Relaxed structures: Hf2ZrSe6

One point defect at a time was put into a sheet of Hf2ZrSe6: Se vacancy (next to 3 Hf); Se vacancy (next to 2 Hf and 1 Zr). The perfect cell has 27 atoms. Its lattice was held, and the atoms relaxed.

A sheet of Hf2ZrSe6, relaxed in r2SCAN (VASP):
27
Lattice="8.5706 7.4315 0 -10.7188 3.7132 0 0 0 16.1851" pbc="T T F"
Se -2.503 1.444 6.55
Se -6.047 2.687 6.535
Se -9.667 3.916 6.538
Se 0.335 3.918 6.538
Se -3.219 5.159 6.55
Se -6.763 6.402 6.535
Se 3.24 6.404 6.535
Se -0.381 7.632 6.538
Se -3.935 8.874 6.55
Hf -0.362 1.857 8.088
Hf -3.923 3.097 8.097
Zr -7.502 4.333 8.093
Zr 2.501 4.335 8.093
Hf -1.078 5.572 8.088
Hf -4.639 6.812 8.097
Hf 5.364 6.813 8.097
Zr 1.785 8.05 8.093
Hf -1.794 9.286 8.088
Se -1.782 3.509 9.635
Se -5.336 4.751 9.647
Se 4.666 4.752 9.647
Se -2.498 7.224 9.635
Se 7.505 7.226 9.635
Se 3.95 8.467 9.647
Se 1.762 2.266 9.65
Se 1.046 5.981 9.65
Se 0.33 9.696 9.65

A neutral Se vacancy (next to 3 Hf) in a sheet of Hf2ZrSe6, 27-atom cell, relaxed in r2SCAN (VASP):
26
Lattice="8.5706 7.4315 0 -10.7188 3.7132 0 0 0 16.1851" pbc="T T F"
Se 3.247 6.405 6.415
Se -5.95 2.735 6.53
Se -9.672 3.915 6.498
Se 0.254 3.968 6.533
Se -6.655 6.394 6.53
Se -0.437 7.555 6.533
Se -2.54 1.509 6.56
Se -3.945 8.8 6.56
Zr 2.498 4.333 7.971
Hf 5.352 6.811 7.985
Zr 1.781 8.051 7.971
Hf -0.332 1.845 8.088
Zr -7.527 4.329 8.075
Hf -1.77 9.309 8.088
Hf -4.021 2.834 8.293
Hf -0.811 5.623 8.285
Hf -4.828 7.019 8.293
Se 1.768 2.288 9.633
Se -1.822 3.554 9.569
Se -5.271 4.763 9.586
Se -2.519 7.168 9.569
Se 7.483 7.222 9.603
Se 0.343 9.678 9.633
Se 4.571 4.857 9.727
Se 1.175 6.006 9.726
Se 3.901 8.335 9.727

A neutral Se vacancy (next to 3 Hf) in a sheet of Hf2ZrSe6, 27-atom cell, relaxed in PBEsol (VASP):
26
Lattice="8.4222 7.3108 0 -10.5362 3.6563 0 0 0 16.1851" pbc="T T F"
Se 3.185 6.301 6.381
Se -2.495 1.498 6.536
Se -5.848 2.699 6.512
Se -9.502 3.856 6.487
Se 0.238 3.907 6.515
Se -6.539 6.287 6.512
Se -0.441 7.428 6.515
Se -3.873 8.649 6.536
Zr 2.453 4.262 7.954
Hf 5.26 6.701 7.973
Zr 1.747 7.923 7.954
Hf -0.328 1.814 8.095
Zr -7.397 4.261 8.084
Hf -1.744 9.162 8.095
Hf -3.946 2.803 8.29
Hf -0.815 5.53 8.284
Hf -4.736 6.898 8.29
Se -1.785 3.49 9.616
Se -5.191 4.687 9.625
Se -2.474 7.064 9.616
Se 7.344 7.103 9.629
Se 1.747 2.261 9.65
Se 4.478 4.785 9.728
Se 1.17 5.913 9.725
Se 3.822 8.189 9.728
Se 0.349 9.518 9.65

A neutral Se vacancy (next to 2 Hf and 1 Zr) in a sheet of Hf2ZrSe6, 27-atom cell, relaxed in r2SCAN (VASP):
26
Lattice="8.5706 7.4315 0 -10.7188 3.7132 0 0 0 16.1851" pbc="T T F"
Se -2.414 1.341 6.472
Se -9.794 3.892 6.463
Se 3.253 6.406 6.525
Se -3.89 9.003 6.472
Se -6.024 2.75 6.602
Se 0.322 3.906 6.564
Se -3.284 5.146 6.634
Se -6.718 6.353 6.602
Se -0.397 7.638 6.564
Hf -3.748 2.88 7.903
Zr -7.77 4.282 7.926
Hf -4.557 7.078 7.903
Zr 2.496 4.356 8.103
Hf -1.046 5.578 8.1
Zr 1.788 8.028 8.103
Hf -0.341 1.863 8.194
Hf 5.318 6.805 8.183
Hf -1.772 9.289 8.194
Se -1.858 3.498 9.64
Se -2.573 7.207 9.64
Se 1.818 2.231 9.668
Se 4.713 4.684 9.656
Se 1.037 5.979 9.691
Se 7.494 7.224 9.7
Se 3.969 8.548 9.656
Se 0.369 9.749 9.668

A neutral Se vacancy (next to 2 Hf and 1 Zr) in a sheet of Hf2ZrSe6, 27-atom cell, relaxed in PBEsol (VASP):
26
Lattice="8.4222 7.3108 0 -10.5362 3.6563 0 0 0 16.1851" pbc="T T F"
Se -2.367 1.312 6.466
Se -9.633 3.83 6.459
Se 0.317 3.837 6.544
Se 3.199 6.304 6.507
Se -0.394 7.523 6.544
Se -3.824 8.869 6.466
Se -5.929 2.699 6.561
Se -3.223 5.066 6.588
Se -6.615 6.258 6.561
Hf -3.695 2.846 7.906
Zr -7.623 4.218 7.927
Hf -4.486 6.951 7.906
Zr 2.452 4.285 8.096
Hf -1.03 5.489 8.093
Zr 1.756 7.901 8.096
Hf -0.338 1.834 8.207
Hf 5.226 6.695 8.2
Hf -1.746 9.139 8.207
Se 1.804 2.193 9.686
Se -1.836 3.45 9.663
Se 4.627 4.597 9.676
Se 1.025 5.885 9.701
Se -2.536 7.082 9.663
Se 7.365 7.107 9.74
Se 3.891 8.42 9.676
Se 0.376 9.601 9.686
